Trigonal Zn4Hg4S4Te3Se from first principles

This crystal was built from CdHgSSe (P3m1; itself made from CdSe by substitution) by replacing Cd by Zn, then replacing 75% of the Se by Te in an ordered pattern.

Structure relaxed by PBE in the program VASP. Also run on that structure: the hybrid HSE06 (VASP) and r2SCAN (VASP). Relaxed separately: the machine-learned potential MACE-MPA-0.

Computing times, on virtual CPUs of a shared server
Method | k-points | One run
PBE (VASP) | 4×4×4 | 2.6 min on 4 CPUs
r2SCAN (VASP) | 4×4×4 | 5.3 min on 8 CPUs
HSE06 (VASP) | 2×2×2 | 7.5 min on 6 CPUs
MACE-MPA-0 | n/a | under 1 s on 1 CPU
One run is the wall time to compute the 16-atom cell from scratch, at fixed geometry with those k-points, plus any analysis of its bands, orbitals and charges, which differs between methods.

Spin-orbit coupling is left out of the properties listed below, though the crystal holds Hg and Te. The formation energy's elemental references include the S8 molecule.

The crystal is trigonal, P3m1 (No. 156), with a = 8.533 Å, c = 6.961 Å. Its sites are S 3d (0.5024, 0.0048, 0.357), 1a (0, 0, 0.354); Te 3d (0.1678, 0.3356, 0.888); Se 1c (2/3, 1/3, 0.892); Zn 3d (0.5077, 0.0154, 0.020), 1a (0, 0, 0.018); Hg 3d (0.1665, 0.3331, 0.483), 1c (2/3, 1/3, 0.499).

Property | Method and value
Band gap (eV) | PBE gives 0.00, HSE06 gives 0.66, r2SCAN gives 0.13
Formation energy (eV/atom) | PBE gives −0.352, MACE-MPA-0 gives −0.380
Volume per atom (Å³) | PBE gives 27.44, MACE-MPA-0 gives 27.59
Bulk modulus (GPa) | MACE-MPA-0 gives 46

It has no band gap in PBE. The force field Stillinger-Weber disagrees on the bulk modulus, giving 68 GPa.

At 0 K, MACE-MPA-0 finds no imaginary vibration in a supercell of 32 atoms.